Relaxed structures: NbNi2

One point defect at a time was put into NbNi2: Ni vacancy; Nb vacancy; Ni-on-Nb antisite. The perfect cell has 27 atoms. Its lattice was held, and the atoms relaxed.

A neutral Ni vacancy in NbNi2 (I4/mmm), 27-atom cell, relaxed in r2SCAN:
{"group": "I4mm", "cell": {"a": 9.476, "c": 7.813}, "sites": [["Nb", "2a", 0, 0, 0.3504], ["Nb", "8c", 0.1641, 0.1641, 0.83], ["Nb", "8d", 0, 0.3327, 0.3333], ["Ni", "2a", 0, 0, 0.9978], ["Ni", "8c", 0.161, 0.161, 0.1677], ["Ni", "8c", 0.1737, 0.1737, 0.4992], ["Ni", "8d", 0, 0.3281, 0.666], ["Ni", "8d", 0, 0.3366, 0.0001]]}

A neutral Ni vacancy in NbNi2 (I4/mmm), 27-atom cell, relaxed in PBEsol:
{"group": "I4mm", "cell": {"a": 9.428, "c": 7.782}, "sites": [["Nb", "2a", 0, 0, 0.3492], ["Nb", "8c", 0.1637, 0.1637, 0.8301], ["Nb", "8d", 0, 0.3328, 0.3333], ["Ni", "2a", 0, 0, 0.0019], ["Ni", "8c", 0.1625, 0.1625, 0.1674], ["Ni", "8c", 0.1725, 0.1725, 0.4994], ["Ni", "8d", 0, 0.3293, 0.6656], ["Ni", "8d", 0, 0.3357, 0]]}

A neutral Nb vacancy in NbNi2 (I4/mmm), 27-atom cell, relaxed in r2SCAN:
{"group": "Imm2", "cell": {"a": 7.813, "b": 9.476, "c": 9.476}, "sites": [["Nb", "2a", 0, 0, 0.2762], ["Nb", "2a", 0, 0, 0.6647], ["Nb", "4d", 0, 0.3036, 0.6709], ["Nb", "4d", 0, 0.3327, 0.9909], ["Nb", "4d", 0, 0.3429, 0.3518], ["Ni", "4c", 0.1637, 0.5, 0.8035], ["Ni", "4c", 0.1664, 0.5, 0.1645], ["Ni", "4c", 0.1711, 0.5, 0.5445], ["Ni", "8e", 0.1684, 0.1444, 0.4698], ["Ni", "8e", 0.1687, 0.1351, 0.8666], ["Ni", "8e", 0.1806, 0.211, 0.1763]]}

A neutral Nb vacancy in NbNi2 (I4/mmm), 27-atom cell, relaxed in PBEsol:
{"group": "Imm2", "cell": {"a": 7.782, "b": 9.428, "c": 9.428}, "sites": [["Nb", "2a", 0, 0, 0.2727], ["Nb", "2a", 0, 0, 0.6661], ["Nb", "4d", 0, 0.3011, 0.6708], ["Nb", "4d", 0, 0.3342, 0.9894], ["Nb", "4d", 0, 0.3433, 0.3535], ["Ni", "4c", 0.1634, 0.5, 0.8024], ["Ni", "4c", 0.1665, 0.5, 0.1657], ["Ni", "4c", 0.1703, 0.5, 0.5453], ["Ni", "8e", 0.1682, 0.1427, 0.4692], ["Ni", "8e", 0.1687, 0.1354, 0.8682], ["Ni", "8e", 0.1804, 0.212, 0.1754]]}

A neutral Ni-on-Nb antisite in NbNi2 (I4/mmm), 27-atom cell, relaxed in r2SCAN:
{"group": "Imm2", "cell": {"a": 7.813, "b": 9.476, "c": 9.476}, "sites": [["Nb", "2a", 0, 0, 0.3462], ["Nb", "2a", 0, 0, 0.6947], ["Nb", "4d", 0, 0.3213, 0.33], ["Nb", "4d", 0, 0.3233, 0.0074], ["Nb", "4d", 0, 0.345, 0.661], ["Ni", "2a", 0, 0, 0.976], ["Ni", "4c", 0.1642, 0.5, 0.177], ["Ni", "4c", 0.1656, 0.5, 0.8512], ["Ni", "4c", 0.175, 0.5, 0.4692], ["Ni", "8e", 0.1658, 0.1634, 0.5195], ["Ni", "8e", 0.1669, 0.1404, 0.1574], ["Ni", "8e", 0.174, 0.1928, 0.8235]]}

A neutral Ni-on-Nb antisite in NbNi2 (I4/mmm), 27-atom cell, relaxed in PBEsol:
{"group": "Imm2", "cell": {"a": 7.782, "b": 9.428, "c": 9.428}, "sites": [["Nb", "2a", 0, 0, 0.3462], ["Nb", "2a", 0, 0, 0.697], ["Nb", "4d", 0, 0.3178, 0.3305], ["Nb", "4d", 0, 0.3246, 0.0091], ["Nb", "4d", 0, 0.3466, 0.6586], ["Ni", "2a", 0, 0, 0.9732], ["Ni", "4c", 0.164, 0.5, 0.1817], ["Ni", "4c", 0.1657, 0.5, 0.8501], ["Ni", "4c", 0.176, 0.5, 0.4656], ["Ni", "8e", 0.1669, 0.1606, 0.522], ["Ni", "8e", 0.1675, 0.1387, 0.1549], ["Ni", "8e", 0.1745, 0.1957, 0.8237]]}
